Relaxed structures: Sc2SbBi

In Sc2SbBi, one Bi atom in 8 was replaced by Ge or Se. All runs used one cell of 32 atoms, in which the atoms and the lattice relaxed.

Sc2SbBi (Pbcm), relaxed in PBEsol:
{"group": "Pbcm", "cell": {"a": 8.301, "b": 7.183, "c": 6.938}, "sites": [["Bi", "4d", 0.3751, 0.0867, 0.75], ["Sb", "4d", 0.1249, 0.5803, 0.75], ["Sc", "4c", 0.1182, 0.25, 0], ["Sc", "4c", 0.3679, 0.75, 0]]}

Sc2SbBi (Pbcm), relaxed in HSE06:
{"group": "Pbcm", "cell": {"a": 8.396, "b": 7.269, "c": 6.984}, "sites": [["Bi", "4d", 0.3748, 0.0858, 0.75], ["Sb", "4d", 0.1246, 0.581, 0.75], ["Sc", "4c", 0.1191, 0.25, 0], ["Sc", "4c", 0.3689, 0.75, 0]]}

Ge substituting for Bi in Sc2SbBi (Pbcm), 1 in 8, relaxed in r2SCAN:
32
Lattice="-0.0025 7.2272 7.0052 0.0025 -7.2272 7.0052 8.355 -0.0029 -7.0052" pbc="T T T"
Sc 7.361 1.782 -3.5
Sb 7.313 -0.626 -1.753
Bi 3.133 -0.575 -1.696
Sc 7.363 -5.446 -0.002
Sc 5.293 -1.805 0.004
Sc 7.362 1.78 -0.002
Sc 3.082 1.972 0.069
Bi 3.135 -2.99 1.751
Sb 7.344 -3.039 1.751
Sb 1.055 0.599 1.751
Bi 5.209 0.634 1.751
Ge 3.126 4.246 1.751
Sb 7.278 4.187 1.751
Sc 3.082 1.972 3.434
Sc 3.084 -5.428 3.509
Sc 0.977 -1.803 3.497
Sc 5.293 -1.805 3.499
Sc 7.362 1.78 3.505
Sc 5.134 5.357 3.452
Sb 1.037 -4.201 5.243
Bi 5.234 -4.242 5.243
Bi 3.133 -0.575 5.199
Sb 7.313 -0.626 5.255
Sb 1.034 3.026 5.265
Bi 5.232 2.986 5.265
Sc 3.082 1.799 6.999
Sc 0.974 5.424 7.011
Sc 1.126 -1.865 7.054
Sc 5.136 -1.87 7.055
Sb 1.051 0.57 8.756
Bi 5.215 0.604 8.756
Sc 1.126 -1.865 10.459

Ge substituting for Bi in Sc2SbBi (Pbcm), 1 in 8, relaxed in PBEsol:
32
Lattice="-0.0028 7.129 6.9463 0.0028 -7.129 6.9463 8.2375 -0.0033 -6.9463" pbc="T T T"
Sc 7.269 1.754 -3.472
Bi 3.091 -0.561 -1.669
Sb 7.207 -0.619 -1.738
Sc 7.271 -5.375 -0.001
Sc 5.226 -1.787 0.009
Sc 7.262 1.752 -0.002
Sc 3.032 1.954 0.068
Sb 7.247 -3.003 1.737
Bi 3.092 -2.946 1.737
Sb 1.051 0.582 1.737
Bi 5.126 0.626 1.737
Sb 7.166 4.124 1.737
Ge 3.084 4.202 1.737
Sc 3.032 1.954 3.405
Sc 5.067 5.288 3.43
Sc 3.033 -5.355 3.478
Sc 0.955 -1.783 3.462
Sc 5.226 -1.787 3.464
Sc 7.262 1.752 3.475
Bi 3.091 -0.561 5.143
Bi 5.164 -4.192 5.196
Sb 1.019 -4.139 5.195
Sb 7.207 -0.619 5.212
Bi 5.161 2.937 5.224
Sb 1.016 2.99 5.224
Sc 3.031 1.774 6.942
Sc 1.105 -1.835 6.988
Sc 5.07 -1.841 6.99
Sc 0.953 5.346 6.957
Sb 1.035 0.556 8.683
Bi 5.143 0.6 8.683
Sc 1.105 -1.835 10.378

Ge substituting for Bi in Sc2SbBi (Pbcm), 1 in 8, relaxed in HSE06:
32
Lattice="-0.0024 7.218 6.9834 0.0024 -7.218 6.9834 8.3445 -0.0027 -6.9834" pbc="T T T"
Sc 7.351 1.778 -3.49
Bi 3.129 -0.573 -1.686
Sb 7.303 -0.626 -1.747
Sc 7.353 -5.44 -0.002
Sc 5.286 -1.804 0.005
Sc 7.351 1.776 -0.002
Sc 3.08 1.971 0.068
Bi 3.129 -2.987 1.746
Sb 7.338 -3.035 1.746
Sb 1.055 0.599 1.746
Bi 5.202 0.631 1.746
Ge 3.121 4.242 1.746
Sb 7.269 4.182 1.746
Sc 3.08 1.971 3.424
Sc 5.126 5.351 3.444
Sc 3.081 -5.422 3.498
Sc 0.976 -1.801 3.486
Sc 5.286 -1.804 3.487
Sc 7.351 1.776 3.494
Sb 1.034 -4.196 5.225
Bi 5.229 -4.237 5.225
Bi 3.129 -0.573 5.177
Sb 7.303 -0.626 5.239
Sb 1.031 3.022 5.25
Bi 5.227 2.981 5.25
Sc 1.127 -1.861 7.03
Sc 5.129 -1.867 7.032
Sc 3.079 1.796 6.977
Sc 0.973 5.417 6.989
Sb 1.049 0.571 8.729
Bi 5.209 0.603 8.729
Sc 1.127 -1.861 10.429

Se substituting for Bi in Sc2SbBi (Pbcm), 1 in 8, relaxed in r2SCAN:
32
Lattice="-0.0019 7.2462 6.9621 0.0019 -7.2462 6.9621 8.3737 -0.0022 -6.9621" pbc="T T T"
Sc 7.382 1.797 -3.478
Bi 3.14 -0.597 -1.711
Sb 7.329 -0.615 -1.741
Sc 7.384 -5.449 -0.003
Sc 5.297 -1.812 0.001
Sc 7.375 1.797 -0.004
Sc 3.089 1.904 0.035
Bi 3.14 -3.002 1.741
Sb 7.358 -3.04 1.741
Sb 1.063 0.604 1.741
Bi 5.218 0.637 1.741
Se 3.13 4.24 1.741
Sb 7.298 4.206 1.741
Sc 3.089 1.904 3.446
Sc 3.088 -5.443 3.483
Sc 0.987 -1.811 3.479
Sc 5.297 -1.812 3.48
Sc 7.375 1.797 3.485
Sc 5.215 5.404 3.461
Sb 1.047 -4.208 5.224
Bi 5.236 -4.247 5.222
Bi 3.14 -0.597 5.192
Sb 7.329 -0.615 5.222
Sb 1.045 3.039 5.219
Bi 5.234 2.999 5.221
Sc 1.063 -1.839 6.983
Sc 5.217 -1.842 6.983
Sc 3.086 1.803 6.96
Sc 0.985 5.435 6.964
Sb 1.05 0.565 8.703
Bi 5.229 0.6 8.703
Sc 1.063 -1.839 10.423

Se substituting for Bi in Sc2SbBi (Pbcm), 1 in 8, relaxed in PBEsol:
32
Lattice="-0.0025 7.1496 6.8953 0.0025 -7.1496 6.8953 8.2611 -0.0029 -6.8953" pbc="T T T"
Sc 7.291 1.768 -3.446
Bi 3.1 -0.582 -1.681
Sb 7.228 -0.61 -1.726
Sc 7.294 -5.381 -0.002
Sc 5.235 -1.791 0.003
Sc 7.279 1.768 -0.003
Sc 3.042 1.902 0.043
Bi 3.1 -2.956 1.724
Sb 7.263 -3.004 1.724
Sb 1.057 0.588 1.724
Bi 5.141 0.627 1.724
Sb 7.194 4.145 1.724
Se 3.088 4.195 1.724
Sc 3.041 -5.371 3.45
Sc 0.965 -1.788 3.444
Sc 5.235 -1.791 3.445
Sc 3.042 1.902 3.405
Sc 5.129 5.325 3.422
Sc 7.279 1.768 3.451
Bi 3.1 -0.582 5.129
Bi 5.17 -4.199 5.166
Sb 1.03 -4.148 5.169
Sb 7.228 -0.61 5.174
Sb 1.028 3.001 5.174
Bi 5.168 2.951 5.177
Sc 1.061 -1.819 6.92
Sc 5.132 -1.825 6.921
Sc 3.038 1.779 6.893
Sc 0.962 5.361 6.899
Sb 1.034 0.554 8.619
Bi 5.16 0.597 8.619
Sc 1.061 -1.819 10.319

Se substituting for Bi in Sc2SbBi (Pbcm), 1 in 8, relaxed in HSE06:
32
Lattice="-0.0016 7.2381 6.9357 0.0016 -7.2381 6.9357 8.3632 -0.0018 -6.9357" pbc="T T T"
Sc 7.371 1.795 -3.464
Bi 3.135 -0.597 -1.708
Sb 7.321 -0.614 -1.734
Sc 7.372 -5.443 -0.003
Sc 5.287 -1.809 0.001
Sc 7.364 1.795 -0.004
Sc 3.087 1.897 0.03
Bi 3.135 -2.999 1.734
Sb 7.349 -3.036 1.734
Sb 1.062 0.608 1.734
Bi 5.211 0.638 1.734
Se 3.124 4.233 1.734
Sb 7.291 4.202 1.734
Sc 3.087 1.897 3.438
Sc 3.086 -5.435 3.469
Sc 0.988 -1.808 3.466
Sc 5.287 -1.809 3.467
Sc 7.364 1.795 3.472
Sc 5.212 5.4 3.451
Sb 1.046 -4.203 5.205
Bi 5.23 -4.241 5.203
Bi 3.135 -0.597 5.176
Sb 7.321 -0.614 5.202
Sb 1.044 3.035 5.198
Bi 5.228 2.997 5.201
Sc 3.084 1.803 6.935
Sc 0.987 5.43 6.937
Sc 1.06 -1.836 6.953
Sc 5.214 -1.838 6.953
Sb 1.049 0.562 8.67
Bi 5.222 0.596 8.67
Sc 1.06 -1.836 10.386
